Relaxed structures: Ta3W2Cr3N4

Hydrostatic pressure was applied to Ta3W2Cr3N4. The atoms and the lattice relaxed at each pressure.

Ta3W2Cr3N4 (P4mm), at 2 GPa, relaxed in PBE (GPAW):
{"group": "P4mm", "cell": {"a": 3.02, "c": 14.959}, "sites": [["Cr", "1a", 0, 0, 0.3777], ["Cr", "1a", 0, 0, 0.8895], ["Cr", "1b", 0.5, 0.5, 0.2899], ["N", "1a", 0, 0, 0.0279], ["N", "1a", 0, 0, 0.5152], ["N", "1b", 0.5, 0.5, 0.1565], ["N", "1b", 0.5, 0.5, 0.6459], ["Ta", "1a", 0, 0, 0.6676], ["Ta", "1b", 0.5, 0.5, 0.0041], ["Ta", "1b", 0.5, 0.5, 0.492], ["W", "1a", 0, 0, 0.1793], ["W", "1b", 0.5, 0.5, 0.7942]]}

Ta3W2Cr3N4 (P4mm), at 4 GPa, relaxed in PBE (GPAW):
{"group": "P4mm", "cell": {"a": 3.014, "c": 14.92}, "sites": [["Cr", "1a", 0, 0, 0.3776], ["Cr", "1a", 0, 0, 0.8895], ["Cr", "1b", 0.5, 0.5, 0.29], ["N", "1a", 0, 0, 0.028], ["N", "1a", 0, 0, 0.5153], ["N", "1b", 0.5, 0.5, 0.1565], ["N", "1b", 0.5, 0.5, 0.6458], ["Ta", "1a", 0, 0, 0.6676], ["Ta", "1b", 0.5, 0.5, 0.0041], ["Ta", "1b", 0.5, 0.5, 0.492], ["W", "1a", 0, 0, 0.1793], ["W", "1b", 0.5, 0.5, 0.7942]]}

Ta3W2Cr3N4 (P4mm), at 6 GPa, relaxed in PBE (GPAW):
{"group": "P4mm", "cell": {"a": 3.009, "c": 14.883}, "sites": [["Cr", "1a", 0, 0, 0.3776], ["Cr", "1a", 0, 0, 0.8895], ["Cr", "1b", 0.5, 0.5, 0.2901], ["N", "1a", 0, 0, 0.0281], ["N", "1a", 0, 0, 0.5153], ["N", "1b", 0.5, 0.5, 0.1564], ["N", "1b", 0.5, 0.5, 0.6457], ["Ta", "1a", 0, 0, 0.6675], ["Ta", "1b", 0.5, 0.5, 0.0041], ["Ta", "1b", 0.5, 0.5, 0.492], ["W", "1a", 0, 0, 0.1793], ["W", "1b", 0.5, 0.5, 0.7943]]}
